Relaxed structures: HfZrCN

One point defect at a time was put into HfZrCN: Hf vacancy; Hf interstitial. The perfect cell has 28 atoms. Its lattice was held, and the atoms relaxed.

A neutral Hf vacancy in HfZrCN (R3m), 28-atom cell, relaxed in PBE (VASP):
{"group": "R3", "cell": {"a": 8.648, "c": 16.045}, "sites": [["C", "3a", 0, 0, 0.7142], ["C", "9b", 0.0513, 0.2516, 0.3792], ["C", "9b", 0.1412, 0.7117, 0.716], ["Hf", "9b", 0.0504, 0.2442, 0.1305], ["Hf", "9b", 0.1401, 0.7167, 0.4632], ["N", "3a", 0, 0, 0.2149], ["N", "9b", 0.0433, 0.2373, 0.8782], ["N", "9b", 0.1291, 0.7176, 0.2171], ["Zr", "3a", 0, 0, 0.9653], ["Zr", "9b", 0.0486, 0.2338, 0.6276], ["Zr", "9b", 0.1476, 0.7143, 0.9691]]}

A neutral Hf interstitial in HfZrCN (R3m), 28-atom cell, relaxed in PBE (VASP):
{"group": "R3", "cell": {"a": 8.648, "c": 16.045}, "sites": [["C", "3a", 0, 0, 0.2821], ["C", "9b", 0.0491, 0.2367, 0.9522], ["C", "9b", 0.1539, 0.725, 0.2881], ["Hf", "3a", 0, 0, 0.055], ["Hf", "3a", 0, 0, 0.8943], ["Hf", "9b", 0.0488, 0.2373, 0.6972], ["Hf", "9b", 0.1486, 0.7142, 0.029], ["N", "3a", 0, 0, 0.7685], ["N", "9b", 0.0459, 0.2374, 0.4429], ["N", "9b", 0.1393, 0.7062, 0.7801], ["Zr", "3a", 0, 0, 0.5316], ["Zr", "9b", 0.0396, 0.2397, 0.2014], ["Zr", "9b", 0.0921, 0.727, 0.5265]]}
